Computed properties of BaPdAgCd (R3m)

BaPdAgCd was built from BaPdAgIn (R3m) by replacing In by Cd.

r2SCAN: meta-GGA DFT (our DFT code), gave the structure
HSE06: hybrid DFT (our DFT code), relaxed for itself

Computing times, on virtual CPUs of a shared AMD EPYC server
Method | k-points | One run
r2SCAN (our DFT code) | 9×9×9 | 74 s on 1 CPU
TPSS (VASP) | 9×9×9 | not given
HSE06 (our DFT code) | 7×7×7 | 48 s on 4 CPUs
HISS+SOC (our DFT code) | 7×7×7 | 2.7 min on 16 CPUs
One run is the wall time to compute the 4-atom cell from scratch, at fixed geometry with those k-points, plus any analysis of its bands, orbitals and charges, which differs between methods.

The plasma energy is the unscreened one, from the bands' slopes on the Fermi surface, which was sampled on a fine grid of its own, and not on the k-mesh. It is not the plasmon's energy, which is shifted by transitions between bands. Among metals that have been measured, Drude fits to optical data mostly come within 10% of such values for simple and noble metals. They are up to about 40% lower for transition metals and their compounds, and lower still for strongly correlated ones. The mean over directions is a root mean square, and can be far from the value in any one direction: here the values in the basal plane and along c differ by a factor of up to 1.7. The resistivity is only the part that phonons cause in a perfect, ordered crystal, by the Boltzmann equation with harmonic phonons and no thermal expansion. In tests, half of 74 compounds measured 1.1 to 2 times r2SCAN's value, or 1.2 to 2.1 times PBEsol's, in part from their defects. A quarter measured more, carbides often several times as much, and a few about a third less than was computed. The mean over directions is the inverse of the mean conductivity, and is near a polycrystal's value. HSE06 tends to make a metal's bands too wide and its moments too large, so a GGA is often nearer to measurement.

data_BaPdAgCd
_symmetry_space_group_name_H-M 'R3m'
_symmetry_Int_Tables_number 160
_cell_length_a 4.754
_cell_length_b 4.754
_cell_length_c 16.523
_cell_angle_alpha 90
_cell_angle_beta 90
_cell_angle_gamma 120
loop_
_atom_site_label
_atom_site_fract_x
_atom_site_fract_y
_atom_site_fract_z
Pd1 0 0 0.1956
Ag1 0 0 0.8039
Cd1 0 0 0.5107
Ba1 0 0 0.0016

At 0 K, r2SCAN finds no imaginary vibration in a supercell of 256 atoms.

Property | Method and value
Formation energy (eV/atom) | r2SCAN gives −0.423, HSE06 gives −0.467
Volume per atom (Å³) | r2SCAN gives 26.95, HSE06 gives 27.55
Resistivity from phonons at 300 K (mean over directions), in μΩ cm | r2SCAN gives 18.2
Drude plasma energy (mean over directions), in eV | r2SCAN gives 4.57

It has no band gap in r2SCAN. It has none in HSE06 or HISS+SOC either. r2SCAN-L in the program VASP has no result, as it failed a test of convergence.